Relaxed structures: BiSb3Te6

Biaxial strain was applied to a sheet of BiSb3Te6 in its plane. Positive strain is tensile. Only the atoms relaxed in the strained cells.

A sheet of BiSb3Te6, relaxed in PBE (GPAW):
10
Lattice="7.5162 0 0 0 4.3276 0 0 0 20.4269" pbc="T T F"
Te 2.519 0 6.488
Te 6.252 2.164 6.51
Sb 1.244 2.164 8.138
Sb 5.014 0 8.228
Te 0.019 0 10.151
Te 3.734 2.164 10.182
Sb 2.527 0 12.233
Bi 6.257 2.164 12.193
Te 1.32 2.164 13.926
Te 4.938 0 13.955

A sheet of BiSb3Te6, +1% biaxial strain in its plane, relaxed in PBE (GPAW):
10
Lattice="7.5913 0 0 0 4.371 0 0 0 20.4269" pbc="T T F"
Te 2.54 0 6.525
Te 6.318 2.185 6.544
Sb 5.066 0 8.245
Sb 1.255 2.185 8.156
Te 0.013 0 10.154
Te 3.777 2.185 10.18
Sb 2.555 0 12.215
Bi 6.318 2.185 12.177
Te 4.982 0 13.919
Te 1.337 2.185 13.889

A sheet of BiSb3Te6, +2% biaxial strain in its plane, relaxed in PBE (GPAW):
10
Lattice="7.6665 0 0 0 4.4143 0 0 0 20.4269" pbc="T T F"
Te 2.56 0 6.563
Te 6.386 2.207 6.579
Sb 1.264 2.207 8.171
Sb 5.12 0 8.264
Te 0.005 0 10.157
Te 3.822 2.207 10.179
Sb 2.583 0 12.198
Bi 6.377 2.207 12.159
Te 5.026 0 13.884
Te 1.356 2.207 13.851

A sheet of BiSb3Te6, +3% biaxial strain in its plane, relaxed in PBE (GPAW):
10
Lattice="7.7416 0 0 0 4.4575 0 0 0 20.4269" pbc="T T F"
Te 2.58 0 6.603
Te 6.454 2.229 6.614
Sb 1.275 2.229 8.189
Sb 5.174 0 8.282
Te 7.739 0 10.16
Te 3.866 2.229 10.178
Bi 6.437 2.229 12.142
Sb 2.611 0 12.179
Te 5.069 0 13.847
Te 1.374 2.229 13.811
